Relaxed structures: CuZnGaSe3

The Cu and Ga atoms of CuZnGaSe3 were arranged in different patterns on the sites that they share. All patterns used one cell of 12 atoms with 4 of these sites, and the atoms and the lattice relaxed.

CuZnGaSe3 (P1), Cm order with 71% unlike pairs, relaxed in r2SCAN (VASP):
12
Lattice="6.5782 1.9853 -0.0023 4.172 -1.9869 5.0901 2.4074 -3.9729 -5.0924" pbc="T T T"
Cu 8.975 -1.992 -5.089
Se 5.429 -1.986 -2.14
Zn 2.97 -1.984 -1.738
Se 8.95 -1.986 -0.433
Se 2.371 0.001 -0.43
Cu 6.568 -1.992 0.003
Se 6.003 -3.977 1.21
Se 6.002 -0.004 1.21
Ga 10.235 -1.985 1.614
Ga 3.656 0.002 1.616
Se 9.6 0 2.95
Zn 7.141 0.001 3.352

CuZnGaSe3 (P1), Cm order with 71% unlike pairs, relaxed in PBEsol (VASP):
12
Lattice="6.5448 1.9789 0.0015 4.1536 -1.9799 5.0621 2.3919 -3.9591 -5.0605" pbc="T T T"
Cu 8.923 -1.979 -5.05
Se 5.403 -1.98 -2.106
Zn 2.958 -1.982 -1.725
Se 8.886 -1.982 -0.433
Se 2.341 -0.002 -0.434
Cu 6.532 -1.979 0.011
Se 5.987 -3.959 1.193
Se 5.986 0 1.193
Ga 10.182 -1.98 1.608
Ga 3.637 0 1.607
Se 9.556 -0.001 2.956
Zn 7.112 -0.003 3.337

CuZnGaSe3 (Cc), relaxed in PBEsol (VASP):
{"group": "Cc", "cell": {"a": 6.829, "b": 11.882, "c": 6.845, "beta": 109.24}, "sites": [["Cu", "4a", 0.0791, 0.0835, 0.4955], ["Ga", "4a", 0.0976, 0.4163, 0.5079], ["Se", "4a", 0.4523, 0.0822, 0.626], ["Se", "4a", 0.462, 0.2509, 0.1208], ["Se", "4a", 0.4677, 0.4197, 0.6285], ["Zn", "4a", 0.083, 0.248, 0.9981]]}

CuZnGaSe3 (Cm), Cm order with 57% unlike pairs, relaxed in r2SCAN (VASP):
{"group": "Cm", "cell": {"a": 6.893, "b": 11.956, "c": 6.875, "beta": 109.39}, "sites": [["Cu", "4b", 0.338, 0.3324, 0.0119], ["Ga", "4b", 0.3311, 0.1682, 0.4827], ["Se", "2a", 0.2154, 0, 0.6316], ["Se", "2a", 0.2167, 0.5, 0.1153], ["Se", "4b", 0.2047, 0.1684, 0.1182], ["Se", "4b", 0.2121, 0.3307, 0.635], ["Zn", "2a", 0.3254, 0.5, 0.4792], ["Zn", "2a", 0.3542, 0, 0.0317]]}

CuZnGaSe3 (Cm), Cm order with 57% unlike pairs, relaxed in PBEsol (VASP):
{"group": "Cm", "cell": {"a": 6.864, "b": 11.898, "c": 6.837, "beta": 109.47}, "sites": [["Cu", "4b", 0.338, 0.3324, 0.0121], ["Ga", "4b", 0.3313, 0.1682, 0.4825], ["Se", "2a", 0.2145, 0, 0.6329], ["Se", "2a", 0.2176, 0.5, 0.1146], ["Se", "4b", 0.2029, 0.169, 0.115], ["Se", "4b", 0.2139, 0.3314, 0.6379], ["Zn", "2a", 0.3255, 0.5, 0.4805], ["Zn", "2a", 0.3538, 0, 0.0307]]}
